Relaxed structures: Co3Ni2Si10

Biaxial strain was applied to Co3Ni2Si10 in the (001) plane. Positive strain is tensile. Indices refer to the conventional cell of the ordered crystal (C2/m). On the cubic axes of the simpler crystal in which Co and Ni aren't told apart, (001) is of the type {311}. The atoms and the rest of the lattice relaxed, so that the only stress is the imposed one.

Co3Ni2Si10 (C2/m), relaxed in PBE (VASP):
{"group": "C2/m", "cell": {"a": 12.608, "b": 3.801, "c": 9.307, "beta": 119.45}, "sites": [["Co", "2a", 0, 0, 0], ["Co", "4i", 0.1985, 0, 0.7973], ["Ni", "4i", 0.1006, 0.5, 0.4], ["Si", "4i", 0.0018, 0, 0.7545], ["Si", "4i", 0.1003, 0.5, 0.1455], ["Si", "4i", 0.1009, 0.5, 0.653], ["Si", "4i", 0.1998, 0, 0.5519], ["Si", "4i", 0.2009, 0, 0.0498]]}

Co3Ni2Si10 (C2/m), -2.4% biaxial strain in the (001) plane, relaxed in PBE (VASP):
{"group": "C2/m", "cell": {"a": 12.306, "b": 3.709, "c": 9.363, "beta": 117.45}, "sites": [["Co", "2a", 0, 0, 0], ["Co", "4i", 0.1993, 0, 0.7978], ["Ni", "4i", 0.1001, 0.5, 0.4001], ["Si", "4i", 0.0015, 0, 0.7561], ["Si", "4i", 0.0991, 0.5, 0.1467], ["Si", "4i", 0.1023, 0.5, 0.6525], ["Si", "4i", 0.1994, 0, 0.5532], ["Si", "4i", 0.2013, 0, 0.0484]]}

Co3Ni2Si10 (C2/m), -1.2% biaxial strain in the (001) plane, relaxed in PBE (VASP):
{"group": "C2/m", "cell": {"a": 12.457, "b": 3.755, "c": 9.328, "beta": 118.4}, "sites": [["Co", "2a", 0, 0, 0], ["Co", "4i", 0.1989, 0, 0.7975], ["Ni", "4i", 0.1003, 0.5, 0.4], ["Si", "4i", 0.0017, 0, 0.7552], ["Si", "4i", 0.0997, 0.5, 0.146], ["Si", "4i", 0.1016, 0.5, 0.6528], ["Si", "4i", 0.1996, 0, 0.5525], ["Si", "4i", 0.2011, 0, 0.0492]]}

Co3Ni2Si10 (C2/m), +1.2% biaxial strain in the (001) plane, relaxed in PBE (VASP):
{"group": "C2/m", "cell": {"a": 12.759, "b": 3.846, "c": 9.291, "beta": 120.43}, "sites": [["Co", "2a", 0, 0, 0], ["Co", "4i", 0.1981, 0, 0.797], ["Ni", "4i", 0.1008, 0.5, 0.3999], ["Si", "4i", 0.002, 0, 0.7538], ["Si", "4i", 0.1002, 0.5, 0.6532], ["Si", "4i", 0.101, 0.5, 0.1449], ["Si", "4i", 0.2001, 0, 0.5513], ["Si", "4i", 0.2006, 0, 0.0504]]}

Co3Ni2Si10 (C2/m), +2.4% biaxial strain in the (001) plane, relaxed in PBE (VASP):
{"group": "C2/m", "cell": {"a": 12.911, "b": 3.892, "c": 9.277, "beta": 121.36}, "sites": [["Co", "2a", 0, 0, 0], ["Co", "4i", 0.1978, 0, 0.7967], ["Ni", "4i", 0.1011, 0.5, 0.3999], ["Si", "4i", 0.0023, 0, 0.7531], ["Si", "4i", 0.0994, 0.5, 0.6534], ["Si", "4i", 0.1019, 0.5, 0.1443], ["Si", "4i", 0.2002, 0, 0.0509], ["Si", "4i", 0.2004, 0, 0.5506]]}

Co3Ni2Si10 (C2/m), +2.4% biaxial strain in the (001) plane, relaxed in r2SCAN (VASP):
{"group": "C2/m", "cell": {"a": 12.794, "b": 3.857, "c": 9.199, "beta": 121.31}, "sites": [["Co", "2a", 0, 0, 0], ["Co", "4i", 0.1978, 0, 0.7967], ["Ni", "4i", 0.1011, 0.5, 0.4001], ["Si", "4i", 0.0022, 0, 0.7531], ["Si", "4i", 0.0995, 0.5, 0.6535], ["Si", "4i", 0.1018, 0.5, 0.1445], ["Si", "4i", 0.2001, 0, 0.0508], ["Si", "4i", 0.2004, 0, 0.5507]]}

Co3Ni2Si10 (C2/m), +2.4% biaxial strain in the (001) plane, other dimensions held, relaxed in PBE (VASP):
{"group": "C2/m", "cell": {"a": 12.911, "b": 3.892, "c": 9.363, "beta": 120.05}, "sites": [["Co", "2a", 0, 0, 0], ["Co", "4i", 0.1983, 0, 0.7971], ["Ni", "4i", 0.1007, 0.5, 0.3999], ["Si", "4i", 0.0023, 0, 0.7537], ["Si", "4i", 0.1005, 0.5, 0.654], ["Si", "4i", 0.101, 0.5, 0.1443], ["Si", "4i", 0.2001, 0, 0.5509], ["Si", "4i", 0.2005, 0, 0.0507]]}
